Relaxed structures: KTi2F7

In KTi2F7, every Ti atom was replaced by Cr or Mn. Each began in the structure of KTi2F7, and the atoms and the lattice relaxed within its symmetry.

KTi2F7 (Cmmm), spin-polarized, relaxed in r2SCAN:
{"group": "Cmmm", "cell": {"a": 6.411, "b": 10.232, "c": 3.981}, "sites": [["F", "2c", 0, 0.5, 0.5], ["F", "4i", 0, 0.3009, 0], ["F", "8q", 0.1865, 0.144, 0.5], ["K", "2a", 0, 0, 0], ["Ti", "4j", 0, 0.3053, 0.5]]}

KTi2F7 (Cmmm), spin-polarized, relaxed in PBEsol:
{"group": "Cmmm", "cell": {"a": 6.361, "b": 10.35, "c": 3.935}, "sites": [["F", "2c", 0, 0.5, 0.5], ["F", "4i", 0, 0.3026, 0], ["F", "8q", 0.1885, 0.1452, 0.5], ["K", "2a", 0, 0, 0], ["Ti", "4j", 0, 0.307, 0.5]]}

KCr2F7 (Cmmm), spin-polarized, not the ground state, unstable to distortion according to a learned potential, relaxed in PBEsol:
{"group": "Cmmm", "cell": {"a": 6.132, "b": 10.897, "c": 3.818}, "sites": [["Cr", "4j", 0, 0.3233, 0.5], ["F", "2c", 0, 0.5, 0.5], ["F", "4i", 0, 0.3114, 0], ["F", "8q", 0.1939, 0.1488, 0.5], ["K", "2a", 0, 0, 0]]}

KMn2F7 (Cmmm), spin-polarized, unstable to distortion according to a learned potential, relaxed in PBEsol:
{"group": "Cmmm", "cell": {"a": 6.118, "b": 11.275, "c": 3.828}, "sites": [["F", "2c", 0, 0.5, 0.5], ["F", "4i", 0, 0.3161, 0], ["F", "8q", 0.1976, 0.149, 0.5], ["K", "2a", 0, 0, 0], ["Mn", "4j", 0, 0.3263, 0.5]]}

KCr2F7 (Cmmm), held on the lattice of KTi2F7, spin-polarized, relaxed in r2SCAN:
{"group": "Cmmm", "cell": {"a": 6.411, "b": 10.232, "c": 3.981}, "sites": [["Cr", "4j", 0, 0.3182, 0.5], ["F", "2c", 0, 0.5, 0.5], ["F", "4i", 0, 0.31, 0], ["F", "8q", 0.197, 0.1434, 0.5], ["K", "2a", 0, 0, 0]]}

KCr2F7 (Cmmm), held on the lattice of KTi2F7, spin-polarized, relaxed in PBEsol:
{"group": "Cmmm", "cell": {"a": 6.361, "b": 10.35, "c": 3.935}, "sites": [["Cr", "4j", 0, 0.3152, 0.5], ["F", "2c", 0, 0.5, 0.5], ["F", "4i", 0, 0.3055, 0], ["F", "8q", 0.197, 0.1459, 0.5], ["K", "2a", 0, 0, 0]]}
